Relaxed structures: GaAlNAs

In GaAlNAs, a fraction x of the As atoms was replaced by P. Every composition used one cell of 8 atoms with 2 of these sites, and the atoms and the lattice relaxed.

GaAlNAs (P2221), relaxed in LDA (CP2K):
{"group": "P222_1", "cell": {"a": 4.964, "b": 5.039, "c": 5.012}, "sites": [["Al", "2d", 0.5, 0.3204, 0.75], ["As", "2a", 0.264, 0, 0], ["Ga", "2c", 0, 0.2968, 0.25], ["N", "2b", 0.2617, 0.5, 0.5]]}

Ga2Al2N2AsP (P2), relaxed in PBE (our DFT code):
{"group": "P2", "cell": {"a": 5.043, "b": 5.026, "c": 5.06, "beta": 90.17}, "sites": [["Al", "2e", 0.3139, 0.4964, 0.2463], ["As", "1b", 0, 0.7378, 0.5], ["Ga", "2e", 0.2914, 0.0043, 0.7539], ["N", "1c", 0.5, 0.7367, 0], ["N", "1d", 0.5, 0.2627, 0.5], ["P", "1a", 0, 0.2614, 0]]}

Ga2Al2N2AsP (P2), relaxed in LDA (CP2K):
{"group": "P2", "cell": {"a": 4.965, "b": 4.93, "c": 4.972, "beta": 90.16}, "sites": [["Al", "2e", 0.3141, 0.4964, 0.2463], ["As", "1b", 0, 0.7375, 0.5], ["Ga", "2e", 0.2922, 0.0044, 0.7542], ["N", "1c", 0.5, 0.7387, 0], ["N", "1d", 0.5, 0.2607, 0.5], ["P", "1a", 0, 0.2614, 0]]}

GaAlNP (P2221), relaxed in LDA (CP2K):
{"group": "P222_1", "cell": {"a": 4.891, "b": 4.902, "c": 4.929}, "sites": [["Al", "2d", 0.5, 0.3085, 0.75], ["Ga", "2c", 0, 0.2877, 0.25], ["N", "2b", 0.2604, 0.5, 0.5], ["P", "2a", 0.2602, 0, 0]]}
